Computed properties of Ru6Al4SiGe (C2/m)

Ru6Al4SiGe was derived from Ru3Al2Si (Cmmm) by replacing 50% of the Si by Ge in an ordered pattern.

The geometry is from r2SCAN (VASP, 500 eV cutoff) under symmetry constraints. Single-point runs followed with the hybrid HSE06 (VASP). Values from the machine-learned potential PET-MAD-S 1.6 follow a separate relaxation.

Computing times, on virtual CPUs of a shared Intel Xeon server
Method | k-points | One run
r2SCAN (VASP) | 6×6×5 | not given
r2SCAN (GPAW) | 6×6×5 | 3 min on 8 CPUs
TM (VASP) | 6×6×5 | not given
r2SCAN+rVV10 (VASP) | 6×6×5 | not given
HSE06 (VASP) | 6×6×6 | not given
PET-MAD-S 1.6 | n/a | under 1 s on 1 CPU
One run is the wall time to compute the 12-atom cell from scratch, at fixed geometry with those k-points, plus any analysis of its bands, orbitals and charges, which differs between methods. HSE06 (VASP) takes its exact exchange from every second k-point along each axis.

HSE06 tends to make a metal's bands too wide and its moments too large, so a GGA is often nearer to measurement. The density of states is a broadened average over interpolated bands, and can be 20% or more from the value at the Fermi level itself.

The crystal is monoclinic (C2/m). Its primitive cell in POSCAR format:
Ru6Al4SiGe
1.0
-0.0007 2.9698 4.2043
0.0007 2.9698 -4.2043
-6.2916 0 2.1032
Al Ge Si Ru
4 1 1 6
Direct
0.3352 0.1648 0.6589
0.8354 0.6646 0.6593
0.6648 0.8352 0.3411
0.1646 0.3354 0.3407
0.5 0 0
0 0.5 0
0 0 0
0.5 0.5 0
0.1672 0.8285 0.3225
0.6715 0.3328 0.3225
0.3285 0.6672 0.6775
0.8328 0.1715 0.6775

Property | r2SCAN | HSE06 | PET-MAD-S 1.6
Formation energy (eV/atom) | −0.686 | n/a | −0.673
Volume per atom (Å³) | 13.09 | n/a | 13.09
Bulk modulus (GPa) | n/a | n/a | 209
Density of states within 0.4 eV of E_F (states/eV per atom) | 0.54 | 0.37 | n/a

It has no band gap in r2SCAN, and the states at the Fermi level are mainly Ru d. It has none in HSE06 either.

At 0 K, PET-MAD-S 1.6 finds no imaginary vibration in a supercell of 48 atoms.